Relaxed structures: Ru5Pt3

The amount of Au in Ru5Pt3 was varied, by putting it in place of one Pt atom (site 3 of 3) in cells of 32 and 16 atoms. In each cell the atoms and the lattice relaxed.

Au substituting for Pt (site 3 of 3) in Ru5Pt3 (Pmm2), 8.33% Au, relaxed in PBE:
{"group": "Fmm2", "cell": {"a": 8.781, "b": 11.028, "c": 19.225}, "sites": [["Au", "4a", 0, 0, 0.288], ["Pt", "4a", 0, 0, 0.0417], ["Pt", "4a", 0, 0, 0.542], ["Pt", "4a", 0, 0, 0.7878], ["Pt", "8c", 0, 0.2489, 0.7872], ["Pt", "8c", 0, 0.2494, 0.0418], ["Pt", "16e", 0.2491, 0.1256, 0.8368], ["Ru", "8b", 0.25, 0.25, 0.2041], ["Ru", "8b", 0.25, 0.25, 0.4611], ["Ru", "8c", 0, 0.1253, 0.9191], ["Ru", "8c", 0, 0.1257, 0.665], ["Ru", "8c", 0, 0.126, 0.4202], ["Ru", "8c", 0, 0.1262, 0.1637], ["Ru", "8d", 0.2463, 0, 0.7037], ["Ru", "8d", 0.2497, 0, 0.4609], ["Ru", "16e", 0.2496, 0.1249, 0.585]]}

Au substituting for Pt (site 3 of 3) in Ru5Pt3 (Pmm2), 16.7% Au, relaxed in PBE:
16
Lattice="-2.7606 -4.3954 0 -2.7606 4.3954 0 2.7606 0 -9.631" pbc="T T T"
Ru 0 -2.194 -8.884
Ru 0 2.194 -8.884
Ru -1.39 0 -8.096
Ru 1.39 0 -8.096
Pt -1.38 -2.198 -6.496
Pt -1.38 2.198 -6.496
Pt -2.761 0 -5.537
Au 0 0 -5.538
Ru -2.761 -2.151 -3.918
Ru -2.761 2.151 -3.918
Ru -4.141 0 -3.154
Ru -1.38 0 -3.154
Ru -1.38 -2.198 -1.633
Ru -1.38 2.198 -1.633
Pt -2.761 0 -0.806
Pt 0 0 -0.804
